Relaxed structures: Li2Se

Films of Li2Se with (111) faces were cut to different thicknesses. Each has the bulk's composition, and bare surfaces. The in-plane lattice was held at the bulk's, and all atoms relaxed.

Li2Se (Fm-3m), relaxed in RPBE (SIESTA):
{"group": "Fm-3m", "cell": {"a": 6.135}, "sites": [["Li", "8c", 0.25, 0.25, 0.25], ["Se", "4a", 0, 0, 0]]}

The (111) surface of Li2Se (Fm-3m), 17.4 Å film, relaxed in r2SCAN (our DFT code):
15
Lattice="4.2322 0 0 -2.1161 3.6652 0 0 0 28.6447" pbc="T T F"
Li 0 0 6.721
Se 0 2.443 7.382
Li 2.116 1.222 8.293
Li 0 2.443 9.989
Se 2.116 1.222 10.868
Li 0 0 11.73
Li 2.116 1.222 13.459
Se 0 0 14.322
Li 0 2.443 15.186
Li 0 0 16.915
Se 0 2.443 17.777
Li 2.116 1.222 18.655
Li 0 2.443 20.352
Se 2.116 1.222 21.262
Li 0 0 21.923

The (111) surface of Li2Se (Fm-3m), 17.4 Å film, relaxed in PBE (our DFT code):
15
Lattice="4.2471 0 0 -2.1236 3.6781 0 0 0 28.6447" pbc="T T F"
Li 0 0 6.719
Se 0 2.452 7.356
Li 2.124 1.226 8.278
Li 0 2.452 9.973
Se 2.124 1.226 10.857
Li 0 0 11.721
Li 2.124 1.226 13.457
Se 0 0 14.322
Li 0 2.452 15.188
Li 0 0 16.924
Se 0 2.452 17.787
Li 2.124 1.226 18.672
Li 0 2.452 20.367
Se 2.124 1.226 21.289
Li 0 0 21.926

The (111) surface of Li2Se (Fm-3m), 17.4 Å film, relaxed in r2SCAN+SOC (our DFT code):
15
Lattice="4.2323 0 0 -2.1161 3.6653 0 0 0 28.6447" pbc="T T F"
Li 0 0 6.719
Se 0 2.444 7.379
Li 2.116 1.222 8.29
Li 0 2.444 9.986
Se 2.116 1.222 10.866
Li 0 0 11.728
Li 2.116 1.222 13.459
Se 0 0 14.322
Li 0 2.444 15.186
Li 0 0 16.917
Se 0 2.444 17.779
Li 2.116 1.222 18.658
Li 0 2.444 20.354
Se 2.116 1.222 21.265
Li 0 0 21.925

The (111) surface of Li2Se (Fm-3m), 17.4 Å film, relaxed in RPBE (SIESTA):
15
Lattice="4.3379 0 0 -2.169 3.7568 0 0 0 28.6447" pbc="T T F"
Li 0 0 6.521
Se 0 2.505 7.197
Li 2.169 1.252 8.157
Li 0 2.505 9.87
Se 2.169 1.252 10.785
Li 0 0 11.664
Li 2.169 1.252 13.44
Se 0 0 14.322
Li 0 2.505 15.205
Li 0 0 16.981
Se 0 2.505 17.86
Li 2.169 1.252 18.775
Li 0 2.505 20.488
Se 2.169 1.252 21.448
Li 0 0 22.123
